Relaxed structures from a DFT study of Cd on Cu's site in Cu2O (Pn-3m)

They can include metastable forms and reference structures, such as a clean host or a free molecule. Learned potentials proposed many of the starting structures, and made any amorphous part.

A periodic cell (36 Cu and 18 O atoms), relaxed in DD-RSH-CAM:
54
Lattice="0 -4.2466 -8.4931 -8.4931 0 4.2466 -4.2466 8.4931 0" pbc="T T T"
O -3.177 1.053 -7.408
Cu -4.248 -2.121 -6.365
Cu -2.111 -0.013 -6.355
Cu -4.245 2.12 -6.363
Cu -6.379 4.248 -6.372
O -5.31 -1.059 -5.307
O -1.05 -1.078 -5.299
O -9.588 3.159 -5.35
O -5.317 3.183 -5.315
Cu -6.379 -2.122 -4.254
Cu -2.128 -2.143 -4.256
Cu -8.497 -0.009 -4.256
Cu -10.63 2.105 -4.26
Cu -6.378 2.117 -4.256
Cu -8.522 4.219 -4.285
Cu -4.247 4.251 -4.262
Cu -4.244 0 -4.242
O -7.446 -3.188 -3.207
O -7.436 1.055 -3.192
O -3.175 1.068 -3.187
O -7.457 5.281 -3.221
Cu -4.25 -2.134 -2.156
Cu -10.625 4.246 -2.151
Cu -6.378 4.243 -2.155
Cu -4.23 6.374 -2.152
Cu -8.494 -2.136 -2.129
Cu -6.362 -0.003 -2.142
Cu -2.114 -0.003 -2.137
Cu -8.5 2.123 -2.138
Cu -4.236 2.136 -2.135
O -5.291 -1.06 -1.088
O -9.562 3.191 -1.085
O -5.294 3.211 -1.087
O -5.299 7.417 -1.091
Cu -8.481 0.008 -0.011
Cu -4.237 0.002 -0.015
Cu -0.002 -0.009 -0.027
Cu -10.614 2.13 -0.011
Cu -2.128 2.124 -0.002
Cu -6.361 2.157 -0.025
Cu -8.489 4.248 -0.023
Cu -4.238 4.258 0
Cu -10.6 6.376 -0.023
Cu -6.359 6.358 -0.025
O -7.425 1.095 1.034
O -11.662 5.314 1.036
O -7.421 5.305 1.042
O -3.19 1.066 1.063
Cu -6.383 0.004 2.085
Cu -8.499 2.136 2.105
Cu -6.364 4.249 2.115
Cu -10.616 4.251 2.111
Cu -8.504 6.358 2.092
O -9.566 3.181 3.176

A periodic cell (1 Cd, 35 Cu and 18 O atoms, charge -1), relaxed in HSE06:
54
Lattice="0 -4.2466 -8.4931 -8.4931 0 4.2466 -4.2466 8.4931 0" pbc="T T T"
O -3.166 1.074 -7.339
Cu -4.25 -2.044 -6.309
Cu -2.119 -0.001 -6.297
Cu -6.331 0.069 -6.326
Cu -4.242 2.172 -6.307
Cu -6.358 4.261 -6.305
O -9.695 3.087 -5.449
O -5.237 -0.924 -5.254
O -1.111 -1.082 -5.223
O -5.264 3.24 -5.196
Cu -8.641 4.123 -4.384
Cu -2.224 -2.23 -4.284
Cu -10.677 2.083 -4.269
Cu -8.462 0.018 -4.207
Cu -4.173 0.142 -4.19
Cu -6.333 2.163 -4.173
Cu -4.111 4.28 -4.223
Cu -6.247 -1.963 -4.135
O -7.591 5.14 -3.324
O -7.387 1.062 -3.149
O -3.104 1.182 -3.094
O -7.251 -2.976 -3.013
Cu -2.252 -0.244 -2.281
Cu -4.359 6.153 -2.345
Cu -6.412 4.275 -2.169
Cu -8.44 6.336 -2.179
Cu -6.27 0.055 -2.094
Cu -8.444 2.129 -2.107
Cu -4.198 2.229 -2.063
Cu -8.405 -2.018 -1.991
Cu -10.487 4.358 -2.04
O -5.958 6.623 -1.653
O -5.138 -0.982 -1.09
O -5.292 3.294 -1.05
O -9.48 3.194 -1.045
Cd -0.137 -0.028 -0.067
Cu -8.524 0.024 0.025
Cu -4.151 0.064 0.036
Cu -10.549 2.184 0.042
Cu -6.343 2.203 -0.02
Cu -8.405 4.267 0.001
Cu -10.443 6.44 -0.047
Cu -2.135 2.181 0.064
Cu -4.234 4.306 0.056
Cu -6.183 6.655 0.28
O -7.437 1.143 1.002
O -11.462 5.347 1.01
O -7.365 5.33 1.071
O -3.186 1.136 1.159
Cu -6.455 -0.001 2.043
Cu -8.479 2.149 2.137
Cu -10.507 4.267 2.136
Cu -8.492 6.34 2.083
O -9.52 3.188 3.242

A periodic cell (1 Cd, 35 Cu and 18 O atoms, charge -1), relaxed in DD-RSH-CAM:
54
Lattice="0 -4.2466 -8.4931 -8.4931 0 4.2466 -4.2466 8.4931 0" pbc="T T T"
O -3.173 1.064 -7.343
Cu -4.252 -2.042 -6.307
Cu -2.123 -0.009 -6.304
Cu -6.34 0.064 -6.32
Cu -4.234 2.159 -6.299
Cu -6.368 4.269 -6.286
O -9.693 3.086 -5.443
O -5.238 -0.919 -5.256
O -1.107 -1.08 -5.231
O -5.263 3.231 -5.204
Cu -8.639 4.123 -4.387
Cu -2.22 -2.224 -4.279
Cu -10.677 2.077 -4.265
Cu -8.461 0.02 -4.204
Cu -4.18 0.146 -4.189
Cu -6.334 2.171 -4.166
Cu -4.105 4.271 -4.239
Cu -6.238 -1.956 -4.131
O -7.596 5.141 -3.334
O -7.391 1.071 -3.145
O -3.11 1.186 -3.1
O -7.241 -2.971 -3.012
Cu -4.348 6.141 -2.362
Cu -2.255 -0.238 -2.293
Cu -6.406 4.306 -2.154
Cu -8.424 6.339 -2.169
Cu -6.273 0.059 -2.094
Cu -8.449 2.134 -2.106
Cu -4.197 2.227 -2.063
Cu -8.401 -2.016 -1.995
Cu -10.481 4.361 -2.039
O -5.929 6.646 -1.665
O -5.14 -0.976 -1.09
O -5.293 3.282 -1.052
O -9.483 3.193 -1.043
Cd -0.113 -0.011 -0.055
Cu -8.523 0.028 0.016
Cu -4.158 0.068 0.038
Cu -10.546 2.183 0.044
Cu -6.348 2.199 -0.019
Cu -8.411 4.259 0.005
Cu -10.441 6.441 -0.049
Cu -2.138 2.179 0.063
Cu -4.244 4.301 0.053
Cu -6.195 6.637 0.277
O -7.44 1.139 1.004
O -11.457 5.334 0.997
O -7.387 5.313 1.089
O -3.194 1.134 1.161
Cu -6.448 -0.005 2.039
Cu -8.481 2.153 2.133
Cu -10.507 4.265 2.137
Cu -8.506 6.332 2.09
O -9.518 3.191 3.242

A periodic cell (1 Cd, 35 Cu and 18 O atoms, atomic moments summing to 0.9 μB), relaxed in r2SCAN:
54
Lattice="0 -4.2466 -8.4931 -8.4931 0 4.2466 -4.2466 8.4931 0" pbc="T T T"
O -3.217 1.08 -7.435
Cu -2.122 0.032 -6.396
Cu -4.295 2.117 -6.377
Cu -6.454 4.329 -6.397
Cu -4.341 -2.037 -6.348
O -1.051 -1.049 -5.37
O -5.384 3.215 -5.398
O -5.391 -0.979 -5.295
O -9.647 3.266 -5.286
Cu -2.11 -2.108 -4.299
Cu -8.507 0.089 -4.268
Cu -6.388 2.148 -4.3
Cu -4.283 4.223 -4.328
Cu -8.499 4.284 -4.276
Cu -4.264 0.01 -4.24
Cu -2.111 2.007 -4.198
Cu -10.638 2.143 -4.227
Cu -6.237 -2.082 -4.098
O -7.357 1.045 -3.204
O -7.376 5.289 -3.225
O -3.178 0.981 -3.125
O -7.167 -3.169 -2.964
Cu -2.153 -0.218 -2.175
Cu -6.329 4.201 -2.173
Cu -4.258 6.237 -2.231
Cu -6.308 -0.02 -2.127
Cu -8.433 2.051 -2.114
Cu -4.23 2.083 -2.115
Cu -8.418 6.344 -2.118
Cu -8.31 -2.083 -2.015
Cu -10.424 4.163 -1.999
O -5.206 -1.044 -1.074
O -5.294 3.156 -1.075
O -5.343 7.179 -1.132
O -9.467 3.013 -0.963
Cd -0.298 0.47 -0.094
Cu -10.569 6.401 -0.069
Cu -8.484 0.008 -0.04
Cu -4.258 0.075 0.018
Cu -6.382 2.141 0.003
Cu -2.258 2.312 -0.009
Cu -8.477 4.191 0.032
Cu -4.254 4.261 -0.031
Cu -6.439 6.235 -0.033
O -11.661 5.298 0.895
O -7.493 1.119 1.049
O -3.266 1.195 1.078
O -7.552 5.347 1.111
Cu -6.422 0.076 2.114
Cu -8.546 2.258 2.065
Cu -10.667 4.324 2.08
Cu -6.466 4.311 2.154
Cu -8.58 6.443 2.164
O -9.607 3.314 3.17

A periodic cell (1 Cd, 35 Cu and 18 O atoms, atomic moments summing to 0.9 μB), relaxed in r2SCAN:
54
Lattice="0 -4.2466 -8.4931 -8.4931 0 4.2466 -4.2466 8.4931 0" pbc="T T T"
O -3.179 1.123 -7.462
Cu -4.219 -2.099 -6.356
Cu -2.178 0.033 -6.374
Cu -4.254 2.125 -6.368
Cu -6.404 4.291 -6.377
Cu -6.367 -0.051 -6.286
O -5.326 3.214 -5.365
O -9.612 3.287 -5.356
O -5.307 -1.126 -5.252
O -1.161 -1.017 -5.262
Cu -8.486 0.015 -4.289
Cu -4.224 -0.016 -4.262
Cu -6.342 2.122 -4.297
Cu -10.621 2.185 -4.282
Cu -8.524 4.278 -4.261
Cu -4.271 4.256 -4.284
Cu -2.176 -2.123 -4.212
Cu -6.295 -2.074 -4.015
O -7.358 1.017 -3.246
O -3.123 1.004 -3.208
O -7.471 5.291 -3.151
O -7.347 -3.112 -2.912
Cu -8.414 2.073 -2.188
Cu -4.149 2.114 -2.191
Cu -6.353 4.211 -2.174
Cu -2.241 -0.194 -2.132
Cu -6.341 -0.018 -2.119
Cu -4.403 6.233 -2.149
Cu -8.483 -2.06 -1.961
Cu -10.535 4.249 -1.972
Cu -8.52 6.345 -2.049
O -5.191 3.214 -1.164
O -9.459 3.079 -1.075
O -5.294 -1.029 -0.999
O -5.525 7.172 -1.048
Cu -8.482 0.038 -0.07
Cu -6.28 2.18 -0.125
Cu -2.095 2.183 -0.064
Cu -4.225 0.06 0.016
Cu -10.559 2.058 -0.023
Cu -8.475 4.176 0.023
Cu -4.198 4.283 -0.048
Cu -10.638 6.419 0.032
Cu -6.542 6.199 0.085
O -7.397 1.165 0.901
O -3.142 1.146 1.032
O -11.718 5.325 1.03
O -7.542 5.199 1.229
Cu -6.338 0.111 1.989
Cu -8.476 2.254 1.954
Cu -10.651 4.28 2.086
Cu -8.551 6.397 2.171
O -9.544 3.243 3.104
Cd -8.388 0.301 3.808
